SrYPd4C4 (F222)

SrYPd4C4 was built from SrYIr4C4 (F222; itself made from YIr2B2 by substitution) by replacing Ir by Pd.

Method
We optimised the atoms and lattice with plane-wave PBEsol in GPAW, keeping the symmetry. For comparison we relaxed it with the machine-learned potential MACE-MPA-0.

Computing times, on virtual CPUs of a shared server
Method | k-points | One run
PBEsol (GPAW) | 7×7×7 | 3.6 min on 8 CPUs
MACE-MPA-0 | n/a | under 1 s on 1 CPU
One run is the wall time to compute the 10-atom cell from scratch, at fixed geometry with those k-points, plus any analysis of its bands, orbitals and charges, which differs between methods.

A machine-learned potential finds that this structure, once disturbed, distorts and gains at least 75 meV per atom. The density of states is a broadened average over interpolated bands, and can be 20% or more from the value at the Fermi level itself. The formation energy's elemental references include diamond-cubic C.

Structure
The crystal is orthorhombic (F222). Its primitive cell in POSCAR format:
SrYPd4C4
1.0
0 4.6789 4.6085
3.3243 0 4.6085
3.3243 4.6789 0
C Sr Y Pd
4 1 1 4
Direct
0.5499 0.9501 0.5499
0.3077 0.6923 0.3077
0.9501 0.5499 0.9501
0.6923 0.3077 0.6923
0 0 0
0.25 0.25 0.25
0.8938 0.8938 0.6062
0.6454 0.6454 0.3546
0.3546 0.3546 0.6454
0.6062 0.6062 0.8938

Stability
At 0 K, MACE-MPA-0 finds it unstable, with imaginary vibration at the zone centre (down to 79i cm⁻¹). In PBEsol it is unstable against its elements.

Properties
Property | PBEsol | MACE-MPA-0
Formation energy (eV/atom) | 0.445 | 0.367
Volume per atom (Å³) | 14.34 | 14.54
Density of states at E_F (states/eV per atom) | 0.45 | n/a

It has no band gap in PBEsol.